Relaxed structures: In4GaSc3N8

In In4GaSc3N8, every Ga atom was replaced by B or Y. Each began in the structure of In4GaSc3N8, and the atoms and the lattice relaxed within its symmetry.

In4GaSc3N8 (P3m1), relaxed in revTPSS (VASP):
{"group": "P3m1", "cell": {"a": 3.523, "c": 22.116}, "sites": [["Ga", "1b", "1/3", "2/3", 0.5007], ["In", "1b", "1/3", "2/3", 0.7516], ["In", "1c", "2/3", "1/3", 0.1244], ["In", "1c", "2/3", "1/3", 0.3778], ["In", "1c", "2/3", "1/3", 0.6201], ["N", "1b", "1/3", "2/3", 0.0914], ["N", "1b", "1/3", "2/3", 0.3447], ["N", "1b", "1/3", "2/3", 0.5888], ["N", "1b", "1/3", "2/3", 0.8508], ["N", "1c", "2/3", "1/3", 0.2236], ["N", "1c", "2/3", "1/3", 0.4779], ["N", "1c", "2/3", "1/3", 0.7191], ["N", "1c", "2/3", "1/3", 0.9693], ["Sc", "1b", "1/3", "2/3", 0.2491], ["Sc", "1b", "1/3", "2/3", 0.9959], ["Sc", "1c", "2/3", "1/3", 0.8747]]}

In4BSc3N8 (P3m1), unstable to distortion according to a learned potential, relaxed in PBEsol (VASP):
{"group": "P3m1", "cell": {"a": 3.436, "c": 21.783}, "sites": [["B", "1b", "1/3", "2/3", 0.5102], ["In", "1b", "1/3", "2/3", 0.7445], ["In", "1c", "2/3", "1/3", 0.1285], ["In", "1c", "2/3", "1/3", 0.3882], ["In", "1c", "2/3", "1/3", 0.6098], ["N", "1b", "1/3", "2/3", 0.0918], ["N", "1b", "1/3", "2/3", 0.3516], ["N", "1b", "1/3", "2/3", 0.5773], ["N", "1b", "1/3", "2/3", 0.8432], ["N", "1c", "2/3", "1/3", 0.2271], ["N", "1c", "2/3", "1/3", 0.4878], ["N", "1c", "2/3", "1/3", 0.7085], ["N", "1c", "2/3", "1/3", 0.9663], ["Sc", "1b", "1/3", "2/3", 0.2566], ["Sc", "1b", "1/3", "2/3", 0.9969], ["Sc", "1c", "2/3", "1/3", 0.8717]]}

In4BSc3N8 (P3m1), unstable to distortion according to a learned potential, relaxed in revTPSS (VASP):
{"group": "P3m1", "cell": {"a": 3.475, "c": 21.922}, "sites": [["B", "1b", "1/3", "2/3", 0.5106], ["In", "1b", "1/3", "2/3", 0.7439], ["In", "1c", "2/3", "1/3", 0.1287], ["In", "1c", "2/3", "1/3", 0.3889], ["In", "1c", "2/3", "1/3", 0.609], ["N", "1b", "1/3", "2/3", 0.0919], ["N", "1b", "1/3", "2/3", 0.3521], ["N", "1b", "1/3", "2/3", 0.5772], ["N", "1b", "1/3", "2/3", 0.8429], ["N", "1c", "2/3", "1/3", 0.2276], ["N", "1c", "2/3", "1/3", 0.4888], ["N", "1c", "2/3", "1/3", 0.7079], ["N", "1c", "2/3", "1/3", 0.9661], ["Sc", "1b", "1/3", "2/3", 0.2567], ["Sc", "1b", "1/3", "2/3", 0.9966], ["Sc", "1c", "2/3", "1/3", 0.8711]]}

In4YSc3N8 (P3m1), relaxed in revTPSS (VASP):
{"group": "P3m1", "cell": {"a": 3.652, "c": 21.445}, "sites": [["In", "1b", "1/3", "2/3", 0.7597], ["In", "1c", "2/3", "1/3", 0.1171], ["In", "1c", "2/3", "1/3", 0.3627], ["In", "1c", "2/3", "1/3", 0.6304], ["N", "1b", "1/3", "2/3", 0.0917], ["N", "1b", "1/3", "2/3", 0.3374], ["N", "1b", "1/3", "2/3", 0.6028], ["N", "1b", "1/3", "2/3", 0.8631], ["N", "1c", "2/3", "1/3", 0.2202], ["N", "1c", "2/3", "1/3", 0.4655], ["N", "1c", "2/3", "1/3", 0.7341], ["N", "1c", "2/3", "1/3", 0.9736], ["Sc", "1b", "1/3", "2/3", 0.2383], ["Sc", "1b", "1/3", "2/3", 0.9924], ["Sc", "1c", "2/3", "1/3", 0.8771], ["Y", "1b", "1/3", "2/3", 0.4939]]}
